Relaxed structures: Ge2N2O

In Ge2N2O, a fraction x of the Ge atoms was replaced by Ti. Every composition used one cell of 10 atoms with 4 of these sites, and the atoms and the lattice relaxed.

Ge2N2O (Cmc21), relaxed in OFR2 (VASP):
{"group": "Cmc2_1", "cell": {"a": 9.32, "b": 5.766, "c": 5.124}, "sites": [["Ge", "8b", 0.1739, 0.156, 0.4969], ["N", "8b", 0.2041, 0.1304, 0.8487], ["O", "4a", 0, 0.2503, 0.4079]]}

TiGe3N4O2 (P1), relaxed in r2SCAN (our DFT code):
10
Lattice="4.7779 -2.9231 -0.018 4.7829 2.9312 0.0142 -0.0021 0.0287 5.2061" pbc="T T T"
Ti 1.654 0.92 0.012
Ge 7.829 0.894 0.035
O 4.713 -1.564 0.302
N 1.998 -0.769 0.822
N 7.568 -0.72 0.849
Ge 1.705 -0.891 2.619
Ge 7.923 -0.865 2.626
O 4.814 1.682 3.058
N 2.121 0.725 3.393
N 7.472 0.724 3.456

TiGe3N4O2 (P1), relaxed in PBEsol (our DFT code):
10
Lattice="4.7862 -2.9263 -0.0146 4.7912 2.9345 0.0196 0.0027 0.0304 5.2147" pbc="T T T"
Ti 1.657 0.925 0.011
Ge 7.842 0.898 0.04
O 4.729 -1.574 0.311
N 2.008 -0.757 0.822
N 7.574 -0.719 0.854
Ge 1.708 -0.889 2.622
Ge 7.94 -0.864 2.635
O 4.823 1.66 3.077
N 2.122 0.73 3.404
N 7.493 0.73 3.465

TiGe3N4O2 (P1), relaxed in HSE06 (our DFT code):
10
Lattice="4.7821 -2.9276 -0.0168 4.7873 2.9362 0.0133 -0.0019 0.0268 5.2104" pbc="T T T"
Ti 1.662 0.915 0.015
Ge 7.831 0.891 0.037
O 4.724 -1.616 0.278
N 2.033 -0.756 0.834
N 7.54 -0.711 0.86
Ge 1.714 -0.887 2.625
Ge 7.92 -0.861 2.631
O 4.817 1.717 3.027
N 2.143 0.721 3.411
N 7.457 0.719 3.468

TiGeN2O (Cc), relaxed in OFR2 (VASP):
{"group": "Cc", "cell": {"a": 9.79, "b": 5.992, "c": 5.232, "beta": 90.04}, "sites": [["Ge", "4a", 0.323, 0.3532, 0.5093], ["N", "4a", 0.2201, 0.128, 0.6532], ["N", "4a", 0.2846, 0.3789, 0.1675], ["O", "4a", 0.4971, 0.2912, 0.5662], ["Ti", "4a", 0.1752, 0.1538, 0.0048]]}

Ti3GeN4O2 (P1), relaxed in r2SCAN (our DFT code):
10
Lattice="4.973 -2.9656 -0.0315 4.9889 2.9924 0.0419 0.0059 0.0656 5.3396" pbc="T T T"
Ti 1.742 0.939 0.048
Ti 8.171 0.965 0.042
O 4.949 -1.677 0.213
N 2.144 -0.706 0.927
N 7.783 -0.684 0.885
Ge 1.785 -0.875 2.714
Ti 8.25 -0.883 2.709
O 5.048 1.86 3.009
N 7.69 0.739 3.547
N 2.266 0.672 3.589

Ti3GeN4O2 (P1), relaxed in PBEsol (our DFT code):
10
Lattice="4.9746 -2.9557 -0.0384 4.9902 2.9821 0.0487 0.0058 0.0777 5.3475" pbc="T T T"
Ti 1.748 0.946 0.048
Ti 8.173 0.966 0.041
O 4.954 -1.695 0.191
N 2.167 -0.689 0.93
N 7.763 -0.663 0.897
Ge 1.788 -0.866 2.717
Ti 8.248 -0.875 2.711
O 5.039 1.868 2.999
N 2.282 0.669 3.61
N 7.68 0.728 3.565

Ti3GeN4O2 (P1), relaxed in HSE06 (our DFT code):
10
Lattice="4.9605 -2.9609 -0.0311 4.9745 2.9846 0.0419 0.0061 0.0654 5.3338" pbc="T T T"
Ti 1.741 0.935 0.049
Ti 8.147 0.957 0.045
O 4.937 -1.708 0.197
N 2.162 -0.695 0.931
N 7.741 -0.676 0.894
Ge 1.784 -0.871 2.713
Ti 8.224 -0.88 2.708
O 5.028 1.873 2.982
N 2.272 0.67 3.594
N 7.659 0.729 3.554
